Relaxed structures: CaGa4O7

In CaGa4O7, one Ga atom in 8 (site 1 of 2) was replaced by Ge or Sn. All runs used one cell of 24 atoms, in which the atoms and the lattice relaxed.

CaGa4O7 (C2/c), relaxed in LDA (SIESTA):
{"group": "C2/c", "cell": {"a": 13.067, "b": 9.053, "c": 5.576, "beta": 105.8}, "sites": [["Ca", "4e", 0, 0.1978, 0.75], ["Ga", "8f", 0.1185, 0.4385, 0.2292], ["Ga", "8f", 0.1613, 0.0876, 0.3143], ["O", "4e", 0, 0.4573, 0.75], ["O", "8f", 0.1125, 0.0638, 0.5895], ["O", "8f", 0.1129, 0.2499, 0.1254], ["O", "8f", 0.1904, 0.4317, 0.5725]]}

Ge substituting for Ga (site 1 of 2) in CaGa4O7 (C2/c), 1 in 8, relaxed in r2SCAN (our DFT code):
24
Lattice="1.4297 0.0087 -5.4631 -6.5794 -4.594 -0.0465 -6.5595 4.5654 -0.0559" pbc="T T T"
O -10.362 -0.588 -5.033
O -2.742 0.515 -5.026
O -3.884 -2.252 -4.717
Ga -0.911 0.775 -4.459
Ga -7.114 -0.614 -4.167
Ca -5.479 2.676 -4.156
Ge -3.886 -0.593 -4.13
O -5.448 0.262 -4.137
Ga -10.053 0.758 -3.809
O -7.154 -2.308 -3.538
O -0.631 -0.61 -3.266
O -8.255 0.574 -3.27
O -3.433 -0.564 -2.362
O -11.056 0.61 -2.283
O -4.573 2.296 -2.026
Ga -1.617 -0.803 -1.729
Ca -6.253 -2.685 -1.431
O -6.213 -0.343 -1.417
Ga -7.818 0.569 -1.437
Ga -4.637 0.595 -1.422
Ga -10.778 -0.79 -1.098
O -7.846 2.263 -0.795
O -1.384 0.604 -0.552
O -8.985 -0.587 -0.526

Ge substituting for Ga (site 1 of 2) in CaGa4O7 (C2/c), 1 in 8, relaxed in PBEsol (our DFT code):
24
Lattice="1.4342 0.0091 -5.4544 -6.5838 -4.5957 -0.0418 -6.5652 4.5691 -0.0523" pbc="T T T"
O -10.374 -0.605 -5.002
O -2.734 0.537 -5.033
O -3.888 -2.268 -4.724
Ga -0.9 0.776 -4.461
Ge -3.89 -0.592 -4.15
Ga -7.119 -0.617 -4.142
O -5.459 0.284 -4.102
Ca -5.483 2.68 -4.147
Ga -10.065 0.757 -3.786
O -7.146 -2.316 -3.514
O -0.621 -0.622 -3.277
O -8.26 0.583 -3.251
O -3.433 -0.573 -2.367
O -11.073 0.624 -2.256
O -4.584 2.308 -2.037
Ga -1.613 -0.802 -1.736
Ca -6.254 -2.684 -1.425
O -6.217 -0.355 -1.379
Ga -7.822 0.573 -1.414
Ga -4.64 0.599 -1.442
Ga -10.793 -0.789 -1.081
O -7.848 2.274 -0.777
O -1.368 0.615 -0.564
O -8.992 -0.597 -0.514

Ge substituting for Ga (site 1 of 2) in CaGa4O7 (C2/c), 1 in 8, relaxed in HSE06 (our DFT code):
24
Lattice="1.4315 0.0087 -5.469 -6.6 -4.5994 -0.0498 -6.583 4.575 -0.0599" pbc="T T T"
O -10.395 -0.586 -5.035
O -2.75 0.504 -5.04
O -3.902 -2.257 -4.712
Ga -0.915 0.77 -4.474
Ga -7.14 -0.616 -4.169
O -5.467 0.25 -4.151
Ca -5.499 2.679 -4.166
Ge -3.897 -0.593 -4.138
Ga -10.091 0.76 -3.813
O -7.173 -2.315 -3.56
O -0.634 -0.61 -3.278
O -8.298 0.55 -3.266
O -3.442 -0.554 -2.372
O -11.092 0.612 -2.284
O -4.597 2.307 -2.02
Ga -1.623 -0.797 -1.739
Ca -6.269 -2.679 -1.442
O -6.241 -0.33 -1.432
Ga -7.848 0.576 -1.438
Ga -4.654 0.599 -1.428
Ga -10.817 -0.784 -1.098
O -7.868 2.276 -0.814
O -1.379 0.605 -0.558
O -9.028 -0.558 -0.517

Sn substituting for Ga (site 1 of 2) in CaGa4O7 (C2/c), 1 in 8, relaxed in r2SCAN (our DFT code):
24
Lattice="1.6449 -0.0806 -5.3795 -6.7158 -4.5609 0.1033 -6.8764 4.7908 0.1959" pbc="T T T"
O -2.596 0.659 -5.008
O -3.527 -2.449 -4.764
O -10.543 -0.461 -4.8
Ga -0.889 0.827 -4.293
Sn -4.028 -0.58 -4.237
Ca -5.712 3.121 -3.85
Ga -7.23 -0.49 -3.706
O -5.667 0.519 -3.503
Ga -10.21 0.853 -3.531
O -7.178 -2.229 -3.22
O -0.604 -0.45 -2.954
O -8.49 0.575 -2.85
O -3.513 -0.511 -2.19
O -11.343 0.653 -2.108
O -4.609 2.452 -1.939
Ga -1.775 -0.795 -1.567
Ga -4.813 0.705 -1.528
Ca -6.276 -3.1 -1.296
Ga -8.077 0.745 -1.047
O -6.419 -0.127 -0.886
Ga -11.02 -0.656 -0.808
O -8.224 2.449 -0.486
O -9.282 -0.367 -0.151
O -1.344 0.449 -0.24

Sn substituting for Ga (site 1 of 2) in CaGa4O7 (C2/c), 1 in 8, relaxed in PBEsol (our DFT code):
24
Lattice="1.6462 -0.0627 -5.3786 -6.7452 -4.5962 0.1116 -6.8633 4.7638 0.1858" pbc="T T T"
O -2.589 0.688 -5.023
O -3.624 -2.469 -4.752
O -10.56 -0.513 -4.784
Ga -0.879 0.839 -4.297
Sn -4.009 -0.571 -4.246
Ca -5.696 3.117 -3.866
Ga -7.24 -0.519 -3.702
O -5.665 0.487 -3.51
Ga -10.236 0.815 -3.519
O -7.188 -2.259 -3.199
O -0.591 -0.448 -2.958
O -8.496 0.573 -2.856
O -3.518 -0.542 -2.195
O -11.365 0.611 -2.088
O -4.612 2.442 -1.97
Ga -1.771 -0.805 -1.573
Ga -4.821 0.691 -1.544
Ca -6.315 -3.143 -1.289
Ga -8.088 0.712 -1.041
O -6.421 -0.16 -0.89
Ga -11.036 -0.716 -0.802
O -8.22 2.419 -0.47
O -9.285 -0.429 -0.156
O -1.325 0.439 -0.243

Sn substituting for Ga (site 1 of 2) in CaGa4O7 (C2/c), 1 in 8, relaxed in HSE06 (our DFT code):
24
Lattice="1.6591 -0.0594 -5.3762 -6.7726 -4.6215 0.1225 -6.8862 4.7825 0.1921" pbc="T T T"
O -2.582 0.643 -5.011
O -10.574 -0.495 -4.787
O -3.636 -2.472 -4.723
Ga -0.882 0.836 -4.288
Sn -4.027 -0.574 -4.242
Ca -5.699 3.132 -3.858
Ga -7.261 -0.53 -3.683
O -5.684 0.461 -3.488
Ga -10.257 0.817 -3.514
O -7.229 -2.273 -3.205
O -0.598 -0.437 -2.944
O -8.533 0.534 -2.834
O -3.513 -0.507 -2.204
O -11.386 0.586 -2.091
O -4.622 2.444 -1.935
Ga -1.783 -0.802 -1.569
Ga -4.832 0.692 -1.534
Ca -6.335 -3.188 -1.281
Ga -8.121 0.719 -1.029
O -6.445 -0.111 -0.866
Ga -11.061 -0.721 -0.795
O -8.26 2.431 -0.487
O -1.349 0.433 -0.237
O -9.326 -0.4 -0.134

Sn substituting for Ga (site 1 of 2) in CaGa4O7 (C2/c), 1 in 8, relaxed in LDA (SIESTA):
24
Lattice="1.6442 -0.1312 -5.3319 -6.6011 -4.4396 0.0919 -6.878 4.8403 0.237" pbc="T T T"
O -2.606 0.73 -4.958
O -3.297 -2.403 -4.815
O -10.506 -0.312 -4.795
Sn -4.011 -0.598 -4.207
Ga -0.895 0.818 -4.242
Ca -5.73 3.196 -3.762
Ga -7.148 -0.411 -3.578
O -5.612 0.65 -3.49
Ga -10.104 0.967 -3.499
O -7.018 -2.155 -3.143
O -0.591 -0.455 -2.896
O -8.414 0.677 -2.772
O -3.528 -0.534 -2.13
O -11.275 0.766 -2.11
O -4.543 2.5 -1.958
Ga -1.784 -0.788 -1.528
Ga -4.778 0.763 -1.535
Ca -6.141 -3.059 -1.276
Ga -8.014 0.838 -0.96
O -6.387 -0.106 -0.939
Ga -10.918 -0.52 -0.781
O -8.202 2.527 -0.389
O -1.317 0.442 -0.193
O -9.199 -0.299 -0.079
